Relaxed structures: MgZnO2

The outermost plane of Zn on both faces of a (001) film of MgZnO2 was replaced by Mn, Cu or Hg. The film has 20 atoms in its cell. They relaxed, at the in-plane lattice that an earlier step gave it.

A (001) film of MgZnO2, about 11 Å thick, relaxed in PBEsol (Quantum ESPRESSO):
20
Lattice="4.2358 0 0 0 4.2358 0 0 0 21.5809" pbc="T T F"
O 2.118 0 6.539
O 0 2.118 6.481
Zn 0 0 6.575
Mg 2.118 2.118 6.55
Zn 0 2.118 8.647
O 2.118 2.118 8.634
O 0 0 8.697
Mg 2.118 0 8.657
Mg 0 0 10.79
O 2.118 0 10.762
O 0 2.118 10.819
Zn 2.118 2.118 10.79
O 0 0 12.884
Zn 2.118 0 12.934
Mg 0 2.118 12.924
O 2.118 2.118 12.947
Zn 0 0 15.006
O 0 2.118 15.042
Mg 2.118 2.118 15.03
O 2.118 0 15.1

A (001) film of MgZnO2, about 11 Å thick, with Mn for the outermost Zn, spin-polarized, relaxed in PBEsol (Quantum ESPRESSO):
20
Lattice="4.2358 0 0 0 4.2358 0 0 0 21.6222" pbc="T T F"
Mn 0 0 6.506
O 2.118 0 6.545
O 0 2.118 6.466
Mg 2.118 2.118 6.56
O 2.118 2.118 8.635
O 0 0 8.706
Mg 2.118 0 8.677
Zn 0 2.118 8.667
Mg 0 0 10.811
O 2.118 0 10.778
O 0 2.118 10.844
Zn 2.118 2.118 10.811
O 0 0 12.916
Mg 0 2.118 12.946
Zn 2.118 0 12.955
O 2.118 2.118 12.987
Mn 0 0 15.117
O 0 2.118 15.077
Mg 2.118 2.118 15.062
O 2.118 0 15.156

A (001) film of MgZnO2, about 11 Å thick, with Cu for the outermost Zn, relaxed in PBEsol (Quantum ESPRESSO):
20
Lattice="4.2358 0 0 0 4.2358 0 0 0 21.6222" pbc="T T F"
Cu 0 0 6.524
O 2.118 0 6.547
O 0 2.118 6.507
Mg 2.118 2.118 6.573
O 2.118 2.118 8.642
O 0 0 8.73
Mg 2.118 0 8.67
Zn 0 2.118 8.67
Mg 0 0 10.811
O 2.118 0 10.78
O 0 2.118 10.842
Zn 2.118 2.118 10.811
O 0 0 12.892
Zn 2.118 0 12.952
Mg 0 2.118 12.952
O 2.118 2.118 12.98
Mg 2.118 2.118 15.049
Cu 0 0 15.099
O 2.118 0 15.115
O 0 2.118 15.075

A (001) film of MgZnO2, about 11 Å thick, with Hg for the outermost Zn, relaxed in PBEsol (Quantum ESPRESSO):
20
Lattice="4.2358 0 0 0 4.2358 0 0 0 21.6222" pbc="T T F"
Hg 0 0 5.744
O 0 2.118 6.16
O 2.118 0 6.54
Mg 2.118 2.118 6.565
Mg 2.118 0 8.634
O 2.118 2.118 8.592
Zn 0 2.118 8.708
O 0 0 8.753
Mg 0 0 10.811
O 2.118 0 10.778
O 0 2.118 10.844
Zn 2.118 2.118 10.811
O 0 0 12.87
Zn 2.118 0 12.915
Mg 0 2.118 12.988
O 2.118 2.118 13.03
O 0 2.118 15.082
Mg 2.118 2.118 15.058
O 2.118 0 15.462
Hg 0 0 15.879
